Relaxed structures: HgZnSe2

The Zn and Hg atoms of HgZnSe2 were arranged in different patterns on the sites that they share. All patterns used one cell of 16 atoms with 8 of these sites, and the atoms and the lattice relaxed.

HgZnSe2 (P1), Cm order with 58% unlike pairs, relaxed in PBEsol (VASP):
16
Lattice="-6.8921 2.0693 0.0039 -0.0008 8.2747 0 1.1964 -4.1374 -7.1452" pbc="T T T"
Se -5.091 0.002 -5.608
Se -5.092 4.139 -5.608
Hg -2.473 0.001 -5.227
Hg -2.474 4.138 -5.227
Se -1.737 2.069 -3.746
Se -1.737 6.206 -3.746
Zn -6.204 4.138 -3.44
Zn -6.205 8.275 -3.44
Se -5.524 2.069 -2.273
Se -5.524 6.206 -2.273
Zn -3.131 2.068 -1.733
Zn -3.132 6.205 -1.733
Se -2.603 4.137 -0.506
Se -2.603 8.274 -0.506
Hg -6.887 2.071 0
Hg -6.888 6.208 0

HgZnSe2 (Pm), relaxed in PBEsol (VASP):
{"group": "Pm", "cell": {"a": 4.141, "b": 4.141, "c": 5.953, "beta": 90.0}, "sites": [["Hg", "1b", 0.0298, 0.5, 0.9969], ["Se", "1a", 0.0293, 0, 0.7202], ["Se", "1b", 0.5297, 0.5, 0.2736], ["Zn", "1a", 0.5291, 0, 0.4969]]}

HgZnSe2 (Cm), Cm order with 54% unlike pairs, relaxed in PBEsol (VASP):
{"group": "Cm", "cell": {"a": 14.418, "b": 8.321, "c": 7.213, "beta": 109.25}, "sites": [["Hg", "2a", 0.0238, 0, 0.0265], ["Hg", "2a", 0.262, 0.5, 0.5019], ["Hg", "4b", 0.0195, 0.2561, 0.5127], ["Se", "2a", 0.1996, 0.5, 0.1115], ["Se", "2a", 0.2183, 0, 0.1599], ["Se", "2a", 0.4491, 0, 0.6564], ["Se", "2a", 0.4547, 0.5, 0.6402], ["Se", "4b", 0.2124, 0.2367, 0.656], ["Se", "4b", 0.4491, 0.2362, 0.1275], ["Zn", "2a", 0.0167, 0.5, 0.0124], ["Zn", "2a", 0.2701, 0, 0.5235], ["Zn", "4b", 0.2677, 0.2462, 0.0179]]}

HgZnSe2 (Cm), relaxed in PBEsol (VASP):
{"group": "Cm", "cell": {"a": 7.194, "b": 4.153, "c": 7.255, "beta": 109.31}, "sites": [["Hg", "2a", 0.0337, 0.5, 0.5076], ["Se", "2a", 0.4055, 0, 0.1237], ["Se", "2a", 0.4192, 0.5, 0.6641], ["Zn", "2a", 0.0375, 0, 0.0197]]}
